Computed properties of CoNi2Zn (I4/mmm)

The starting structure is a calculated one from the Alexandria database (agm002333135).

Method
The geometry is from r2SCAN (our DFT code, 500 eV cutoff) under symmetry constraints. Single-point runs followed with the hybrid HSE06 (our DFT code) and PBEsol+SOC (VASP). Values from PBEsol (our DFT code) follow a separate relaxation.

Computing times, on virtual CPUs of a shared AMD EPYC server
Method | k-points | One run
r2SCAN (our DFT code) | 13×13×13 | 2 min on 1 CPU
r2SCAN (VASP) | 13×13×13 | not given
PBEsol (our DFT code) | 13×13×13 | 47 s on 1 CPU
PBEsol+SOC (VASP) | 13×13×13 | not given
r2SCAN+rVV10 (our DFT code) | 13×13×13 | 63 s on 1 CPU
HSE06 (our DFT code) | 12×12×12 | 40 s on 16 CPUs
HSE12 (our DFT code) | 12×12×12 | 46 s on 16 CPUs
PBEsol+DMFT (w2dynamics) | 10×10×10 | not given
One run is the wall time to compute the 4-atom cell from scratch, at fixed geometry with those k-points, plus any analysis of its bands, orbitals and charges, which differs between methods. DMFT's k-points and times are for primitive cells, which can have fewer atoms, and one run covers its bands and all the iterations of its loop.

r2SCAN tends to overstate a metal's moments. The Fermi velocity is from interpolated bands, which at times puts it 10 to 20% too low. HSE06 tends to make a metal's bands too wide and its moments too large, so a GGA is often nearer to measurement. The density of states is a broadened average over interpolated bands, and can be 20% or more from the value at the Fermi level itself. Bulk CoNi2Zn was computed with parallel spins. At its relaxed geometry under PBEsol, the lower of two antiparallel starts ends about 35 meV per magnetic atom higher, and no other order was tried. That test may not hold for r2SCAN, which finds much larger moments.

Structure
The crystal is tetragonal, I4/mmm (No. 139), with a = 3.607 Å, c = 6.893 Å. Its sites are Co 2a (0, 0, 0); Ni 4d (0, 1/2, 1/4); Zn 2b (0, 0, 1/2).

Stability
At 0 K, PBEsol finds no imaginary vibration at the zone centre.

Properties
Property | Method and value
Formation energy (eV/atom) | r2SCAN gives −0.061, PBEsol gives −0.059
Spin moment per atom (μB) | r2SCAN gives 0.70, HSE06 gives 0.76, PBEsol gives 0.57, PBEsol+SOC gives 0.58
Volume per atom (Å³) | r2SCAN gives 11.21, PBEsol gives 10.91
Bulk modulus (GPa) | PBEsol gives 199
Density of states at E_F (states/eV per atom) | r2SCAN gives 0.85, HSE06 gives 0.37, PBEsol gives 1.13, PBEsol+SOC gives 1.22
Shear modulus (GPa) | PBEsol gives 83
Debye temperature from elasticity (K) | PBEsol gives 452
Highest phonon at Γ (cm⁻¹) | PBEsol gives 285
Mean Fermi velocity (10⁵ m/s) | r2SCAN gives 2.8, PBEsol gives 2.3

It has no band gap in r2SCAN, and the states at the Fermi level are mainly Ni d and Co d. It has none in HSE06 or HSE12 either. Dynamical mean-field theory (PBEsol+DMFT in w2dynamics; U = 7.3 eV and J = 0.88 eV on Co d; U = 8.5 eV and J = 0.93 eV on Ni d) describes the paramagnet at 600 K. Such results depend on U and J. The paramagnet is a metal whose quasiparticles are damped, so its mass enhancement is rough. It has a mass enhancement of 4.2 and unscreened d moments of up to 1.3 μB.